Crystal record: CaTlAlS4 (Cmcm)

This crystal was built from CaInAlS4 (Cmcm) by replacing In by Tl.

Method
Structure relaxed by r2SCAN in our DFT code. Also run on that structure: the hybrid HSE06 (our DFT code). Relaxed separately: PBEsol (our DFT code) and the machine-learned potential PET-MAD-S 1.6.

Computing times, on virtual CPUs of a shared AMD EPYC server
Method | k-points | One run
r2SCAN (our DFT code) | 4×4×3 | 45 s on 1 CPU
PBEsol (our DFT code) | 4×4×3 | 32 s on 1 CPU
mTASK (VASP) | 4×4×3 | not given
B3LYP (VASP) | 2×2×2 | not given
HSE06 (our DFT code) | 2×2×2 | 52 s on 1 CPU
PET-MAD-S 1.6 | n/a | under 1 s on 1 CPU
One run is the wall time to compute the 14-atom cell from scratch, at fixed geometry with those k-points, plus any analysis of its bands, orbitals and charges, which differs between methods.

Spin-orbit coupling is left out of the properties listed below, though the crystal holds Tl. The formation energy's elemental references include the S8 molecule.

Properties
Property | Method and value
Band gap (eV) | r2SCAN gives 0.99, HSE06 gives 1.66, PBEsol gives 0.64
Formation energy (eV/atom) | r2SCAN gives −1.225, PBEsol gives −1.031, PET-MAD-S 1.6 gives −1.235
Volume per atom (Å³) | r2SCAN gives 24.61, PBEsol gives 24.10, PET-MAD-S 1.6 gives 24.59
Bulk modulus (GPa) | PBEsol gives 53, PET-MAD-S 1.6 gives 54
Harmonic-mean electron mass (m_e) | r2SCAN gives 0.284, PBEsol gives 0.244
Shear modulus (GPa) | PBEsol gives 14, PET-MAD-S 1.6 gives 18
Debye temperature from elasticity (K) | PBEsol gives 217, PET-MAD-S 1.6 gives 250

In r2SCAN the gap is direct; the valence edge is mainly S p; the conduction edge is mainly S p and Tl s.

Stability
At 0 K, PBEsol finds it unstable, with imaginary vibration at the zone centre (down to 33i cm⁻¹).

Structure
Orthorhombic, Cmcm (No. 63), with a = 7.529 Å, b = 11.697 Å, c = 7.825 Å
Al 4c (0, 0.3610, 1/4)
S 8f (0, 0.2399, 0.027), 8g (0.232, 0.4857, 1/4)
Ca 4a (0, 0, 0)
Tl 4c (0, 0.6526, 1/4)

Ca has 6 S at 2.81 to 2.82 Å; Al has 4 S at 2.25 to 2.27 Å; Tl has 4 S at 2.51 to 2.62 Å.